Relaxed structures: ZrMoN2

Biaxial strain was applied to ZrMoN2 in the (0001) plane. Positive strain is tensile. Indices refer to the conventional cell of the ordered crystal (P-6m2). The atoms and the rest of the lattice relaxed, so that the only stress is the imposed one.

ZrMoN2 (P-6m2), +0.5% biaxial strain in the (0001) plane, relaxed in PBEsol (Quantum ESPRESSO):
{"group": "P-6m2", "cell": {"a": 2.951, "c": 5.806}, "sites": [["Mo", "1e", "2/3", "1/3", 0], ["N", "2h", "1/3", "2/3", 0.2254], ["Zr", "1f", "2/3", "1/3", 0.5]]}

ZrMoN2 (P-6m2), +1% biaxial strain in the (0001) plane, relaxed in PBEsol (Quantum ESPRESSO):
{"group": "P-6m2", "cell": {"a": 2.966, "c": 5.791}, "sites": [["Mo", "1e", "2/3", "1/3", 0], ["N", "2h", "1/3", "2/3", 0.2257], ["Zr", "1f", "2/3", "1/3", 0.5]]}
